Relaxed structures: WMo3Se2Te6

In WMo3Se2Te6, every Mo atom was replaced by Nb, Ta or Re. Each began in the structure of WMo3Se2Te6, and the atoms and the lattice relaxed within its symmetry.

WTa3Se2Te6 (P3m1), relaxed in rVV10:
{"group": "P3m1", "cell": {"a": 3.634, "c": 27.837}, "sites": [["Se", "1a", 0, 0, 0.9452], ["Se", "1c", "2/3", "1/3", 0.0573], ["Ta", "1a", 0, 0, 0.6282], ["Ta", "1c", "2/3", "1/3", 0.3708], ["Ta", "1c", "2/3", "1/3", 0.8877], ["Te", "1a", 0, 0, 0.3031], ["Te", "1a", 0, 0, 0.4384], ["Te", "1a", 0, 0, 0.8189], ["Te", "1c", "2/3", "1/3", 0.1799], ["Te", "1c", "2/3", "1/3", 0.5605], ["Te", "1c", "2/3", "1/3", 0.6959], ["W", "1a", 0, 0, 0.1141]]}
